Computed properties of Hg2Zn2S3Te (P3m1)

This crystal was modelled from Cd2Zn2S3Te (P3m1; itself made from ZnS by substitution) by replacing Cd by Hg.

How was it computed?
The geometry is from PBE (VASP, 450 eV cutoff) under symmetry constraints. Values from the machine-learned potential PET-OMat-S follow a separate relaxation.

Computing times, on virtual CPUs of a shared server
Method | k-points | One run
PBE (VASP) | 7×7×2 | 2.4 min on 1 CPU
PET-OMat-S | n/a | under 1 s on 1 CPU
One run is the wall time to compute the 8-atom cell from scratch, at fixed geometry with those k-points, plus any analysis of its bands, orbitals and charges, which differs between methods.

The formation energy's elemental references include the S8 molecule.

Where are the atoms?
The crystal is trigonal (P3m1). Its primitive cell in extended XYZ format, in Å:
8
Lattice="2.0659 -3.5783 0 -4.1318 0 0 0 0 -13.8971" pbc="T T T"
S 0 -2.386 -1.063
S -2.066 -1.193 -7.663
S 0 0 -4.097
Zn 0 -2.386 -3.43
Zn 0 0 -0.412
Hg -2.066 -1.193 -10.184
Hg 0 0 -6.683
Te 0 0 -11.634

What does the calculation predict?
Property | Method and value
Formation energy (eV/atom) | PBE gives −0.337, PET-OMat-S gives −0.351
Volume per atom (Å³) | PBE gives 25.68, PET-OMat-S gives 25.55
Bulk modulus (GPa) | PET-OMat-S gives 49

It has no band gap in PBE. The force field Stillinger-Weber disagrees on the bulk modulus, giving 85 GPa.

What is known of its stability?
At 0 K, PET-OMat-S finds a vibration that is very soft or unstable.